Relaxed structures: LiWF6

In LiWF6, one F atom in 24 was replaced by O, Cl or Br. All runs used one cell of 32 atoms, in which the atoms and the lattice relaxed.

LiWF6 (Fm-3m), relaxed in PBEsol:
{"group": "Fm-3m", "cell": {"a": 7.828}, "sites": [["F", "24e", 0, 0, 0.2579], ["Li", "4a", 0, 0, 0], ["W", "4b", 0, 0, 0.5]]}

O substituting for F in LiWF6 (Fm-3m), 1 in 24, relaxed in PBEsol:
{"group": "P4mm", "cell": {"a": 7.848, "c": 7.784}, "sites": [["F", "1a", 0, 0, 0.2564], ["F", "1a", 0, 0, 0.7431], ["F", "1b", 0.5, 0.5, 0.2626], ["F", "2c", 0, 0.5, 0.2424], ["F", "2c", 0, 0.5, 0.7566], ["F", "4e", 0, 0.2411, 0.4999], ["F", "4e", 0, 0.2583, 0.9993], ["F", "4f", 0.2398, 0.5, 0], ["F", "4f", 0.2593, 0.5, 0.4947], ["Li", "1a", 0, 0, 0.9997], ["Li", "1b", 0.5, 0.5, 0.012], ["Li", "2c", 0, 0.5, 0.4984], ["O", "1b", 0.5, 0.5, 0.7387], ["W", "1a", 0, 0, 0.4997], ["W", "1b", 0.5, 0.5, 0.5179], ["W", "2c", 0, 0.5, 0.9997]]}

Cl substituting for F in LiWF6 (Fm-3m), 1 in 24, relaxed in PBEsol:
32
Lattice="5.5084 -3.181 4.3977 5.4787 3.2266 -4.4004 -0.0238 6.6721 4.8172" pbc="T T T"
F 4.074 2.439 -3.229
F 5.459 5.06 -3.032
W 5.453 6.586 -1.924
F 9.578 0.907 -1.069
F 4.012 1.12 -0.903
F 6.915 1.15 -0.922
F 4.118 5.786 -0.831
F 6.802 5.802 -0.838
F 5.447 8.124 -0.818
Li 8.231 4.81 0.107
Li 5.48 0.222 0.208
Li 5.442 9.884 0.428
F 4.104 3.637 1.048
F 6.819 3.65 1.037
F 1.411 -0.761 1.15
F 1.314 4.153 1.385
F 9.606 4.183 1.39
F 5.475 1.426 1.626
F 2.843 6.724 1.702
F 8.063 6.747 1.701
W 2.76 -1.542 2.233
W 8.216 -1.521 2.232
W 5.468 3.233 2.306
Cl 5.461 5.398 2.983
F 2.94 0.095 3.182
F 8.028 0.116 3.181
F 6.859 -2.295 3.309
F 6.808 2.713 3.545
F 4.142 2.7 3.556
Li 8.199 1.606 4.507
F 4.064 5.732 5.843
F 6.883 5.761 5.824

Cl substituting for F in LiWF6 (Fm-3m), 1 in 24, relaxed in HSE06:
32
Lattice="5.4855 -3.1609 4.3867 5.4514 3.1994 -4.3885 -0.0306 7.4242 5.3883" pbc="T T T"
F 4.065 2.605 -3.107
F 6.829 2.62 -3.12
W 8.178 1.768 -2.076
W 5.425 6.77 -1.78
F 9.53 1.005 -0.968
F 4.043 1.129 -0.865
F 6.833 1.125 -0.894
F 6.754 5.89 -0.718
F 5.424 8.231 -0.693
Li 10.919 0.485 0.327
Li 5.454 0.468 0.387
F 4.072 -0.7 1.187
F 6.856 -0.694 1.168
F 4.094 4.053 1.339
F 6.835 4.064 1.382
F 1.347 4.338 1.51
F 5.462 1.815 1.697
W 8.195 -1.408 2.315
F 2.795 7.666 2.306
F 8.06 7.687 2.293
W 5.442 3.551 2.563
F 8.066 0.155 3.343
F 6.838 -2.173 3.413
F 2.832 0.123 3.352
F 9.543 2.754 3.644
Cl 5.417 5.601 3.551
F 4.051 2.895 3.669
F 6.793 2.9 3.709
Li 2.737 1.706 4.578
Li 8.166 1.72 4.571
F 5.46 -1.087 5.862
F 4.126 1.203 5.869

Cl substituting for F in LiWF6 (Fm-3m), 1 in 24, relaxed in HISS:
32
Lattice="5.4772 -3.1628 4.4203 5.4016 3.1893 -4.3789 -0.019 7.4739 5.4438" pbc="T T T"
F 4.053 2.6 -3.08
W 2.691 1.758 -2.051
W 8.131 1.772 -2.031
F 9.456 0.993 -0.92
F 4.011 1.102 -0.854
F 6.782 1.124 -0.874
F 6.672 5.865 -0.699
F 5.383 8.209 -0.681
Li 5.427 0.49 0.424
Li 10.866 0.479 0.38
F 4.081 -0.694 1.243
F 6.842 -0.643 1.243
F 1.404 -0.559 1.297
F 4.141 4.142 1.376
F 6.821 4.131 1.428
F 1.373 4.317 1.531
F 5.395 1.874 1.676
F 2.756 7.739 2.366
F 8.025 7.755 2.386
W 5.412 3.578 2.608
W 10.854 3.596 2.647
F 2.83 0.119 3.392
F 8.072 0.141 3.422
F 6.803 -2.164 3.458
F 6.682 2.831 3.738
F 9.458 2.77 3.664
F 4.007 2.895 3.723
Cl 5.422 5.582 3.677
Li 2.732 1.737 4.621
Li 8.139 1.705 4.609
F 5.448 -1.086 5.895
F 4.156 1.203 5.88

Br substituting for F in LiWF6 (Fm-3m), 1 in 24, relaxed in PBEsol (doubtful: the cells may differ in a second way, such as a distortion that only some of them made, so their differences needn't come from the stated change):
32
Lattice="5.4544 -3.1656 4.4049 5.4244 3.2082 -4.409 -0.0296 7.5801 5.5129" pbc="T T T"
F 4.057 2.612 -3.121
W 8.145 1.801 -2.075
F 9.482 1.034 -0.961
F 4.038 1.078 -0.916
F 6.797 1.109 -0.93
F 4.068 5.964 -0.732
F 5.401 8.296 -0.692
Li 10.87 0.528 0.349
Li 5.43 0.519 0.385
F 4.069 -0.641 1.24
F 6.826 -0.609 1.227
F 1.383 -0.571 1.269
F 4.07 4.238 1.419
F 6.755 4.244 1.404
F 9.506 4.397 1.51
F 5.418 1.96 1.564
W 8.159 -1.386 2.332
F 2.732 7.842 2.383
F 8.062 7.861 2.384
W 5.42 3.607 2.598
W 10.859 3.64 2.612
F 6.806 -2.148 3.431
F 2.776 0.161 3.421
F 8.1 0.18 3.423
F 1.332 2.77 3.668
F 4.086 2.811 3.693
F 6.769 2.817 3.678
Br 5.423 5.661 3.867
Li 2.72 1.702 4.583
Li 8.138 1.723 4.582
F 5.439 -1.106 5.884
F 6.771 1.203 5.91

Br substituting for F in LiWF6 (Fm-3m), 1 in 24, relaxed in HSE06:
32
Lattice="5.4368 -3.1838 4.4248 5.4101 3.2293 -4.431 -0.0301 7.9952 5.8057" pbc="T T T"
F 6.769 2.737 -3.08
W 8.122 1.903 -2.023
F 1.362 1.119 -0.891
F 4.048 1.166 -0.884
F 6.788 1.171 -0.879
F 6.741 6.07 -0.693
Li 10.839 0.608 0.403
Li 5.416 0.659 0.47
F 4.045 -0.499 1.331
F 6.784 -0.493 1.337
F 9.471 -0.453 1.34
F 4.113 4.44 1.496
F 6.709 4.438 1.517
F 9.478 4.478 1.534
F 5.413 2.138 1.604
F 1.346 4.43 1.559
W 8.135 -1.303 2.405
W 5.404 3.749 2.699
W 10.827 3.73 2.668
F 2.693 8.399 2.728
F 8.078 8.42 2.725
F 4.064 -2.072 3.527
F 2.727 0.201 3.498
F 8.107 0.225 3.495
F 9.462 2.887 3.713
F 10.82 5.197 3.74
F 4.099 2.898 3.77
F 6.694 2.898 3.793
Br 5.392 5.761 4.053
Li 2.704 1.803 4.673
Li 8.119 1.829 4.672
F 5.424 -1.016 5.991

Br substituting for F in LiWF6 (Fm-3m), 1 in 24, relaxed in HISS:
32
Lattice="5.4789 -3.1647 4.418 5.4035 3.1934 -4.376 -0.0174 7.9862 5.8076" pbc="T T T"
Li 5.399 3.752 -3.965
F 4.042 2.714 -3.036
F 6.791 2.709 -3.008
W 2.7 1.865 -1.984
W 8.141 1.877 -1.964
F 1.357 1.103 -0.868
F 9.491 1.129 -0.859
F 4.048 1.164 -0.844
F 6.808 1.157 -0.826
F 6.686 5.988 -0.64
F 5.391 8.326 -0.634
Li 5.436 0.653 0.505
F 4.072 -0.517 1.33
F 6.828 -0.493 1.373
F 4.14 4.389 1.54
F 5.413 2.118 1.641
F 1.369 4.412 1.576
F 6.826 4.389 1.579
W 5.422 3.74 2.718
W 10.863 3.704 2.707
F 2.716 8.378 2.77
F 8.095 8.387 2.796
F 2.771 0.204 3.488
F 8.145 0.227 3.523
F 9.476 2.883 3.734
F 4.017 2.947 3.761
F 6.704 2.9 3.767
Br 5.432 5.757 4.051
Li 2.728 1.841 4.687
Li 8.159 1.812 4.679
F 4.159 1.283 5.932
F 5.456 -0.995 5.969
